Crystal record: NaLi7 (Im-3m)

NaLi7 was modelled from Na (Im-3m) by replacing 87.5% of the Na by Li in an ordered pattern.

How was it computed?
We optimised the atoms and lattice with plane-wave PBEsol in GPAW, keeping the symmetry. For comparison we relaxed it with the hybrid HSE06 (VASP), the machine-learned potential PET-OMat-S and r2SCAN (GPAW).

Computing times, on virtual CPUs of a shared AMD EPYC server
Method | k-points | One run
PBEsol (GPAW) | 7×7×7 | 20 s on 2 CPUs
r2SCAN (GPAW) | 7×7×7 | 2.1 min on 2 CPUs
mBEEF (VASP) | 7×7×7 | not given
HSE06 (VASP) | 6×6×6 | not given
RPA@r2SCAN (VASP) | n/a | not given
PET-OMat-S | n/a | under 1 s on 1 CPU
One run is the wall time to compute the 8-atom cell from scratch, at fixed geometry with those k-points, plus any analysis of its bands, orbitals and charges, which differs between methods. HSE06 (VASP) takes its exact exchange from every second k-point along each axis. The RPA's time for a cell covers about twenty starts of its program, on the primitive cell and several k-meshes, which count as one run.

PBEsol: This metal's shear constants change too much with the k-mesh or smearing to give. HSE06 tends to make a metal's bands too wide and its moments too large, so a GGA is often nearer to measurement. The density of states is a broadened average over interpolated bands, and can be 20% or more from the value at the Fermi level itself.

What does the calculation predict?
Property | PBEsol | HSE06 | PET-OMat-S | r2SCAN
Volume per atom (Å³) | 22.33 | 22.69 | 22.10 | 23.19
Bulk modulus (GPa) | 13 | n/a | 12 | 12
Density of states within 0.4 eV of E_F (states/eV per atom) | 0.46 | 0.37 | n/a | 0.42

It has no band gap in PBEsol, and the states at the Fermi level are mainly Li p. It has none in HSE06 either.

What is known of its stability?
At 0 K, PET-OMat-S finds no imaginary vibration in a supercell of 64 atoms. Its PBEsol energy of mixing from Na and Li in the Im-3m structure is +24 meV/atom. The RPA's numerical error is about 5 meV per atom in a crystal with a clear gap and 15 in one without, or at times three times that, so it doesn't resolve smaller differences. In RPA@r2SCAN (VASP), at the PBEsol geometry and so with some strain energy, this crystal's energy of mixing from Na and Li in the Im-3m structure is 18.3 meV/atom.

Where are the atoms?
data_NaLi7
_symmetry_space_group_name_H-M 'Im-3m'
_symmetry_Int_Tables_number 229
_cell_length_a 7.096
_cell_length_b 7.096
_cell_length_c 7.096
_cell_angle_alpha 90
_cell_angle_beta 90
_cell_angle_gamma 90
loop_
_atom_site_label
_atom_site_fract_x
_atom_site_fract_y
_atom_site_fract_z
Li1 0.25 0.25 0.25
Li2 0 0 0.5
Na1 0 0 0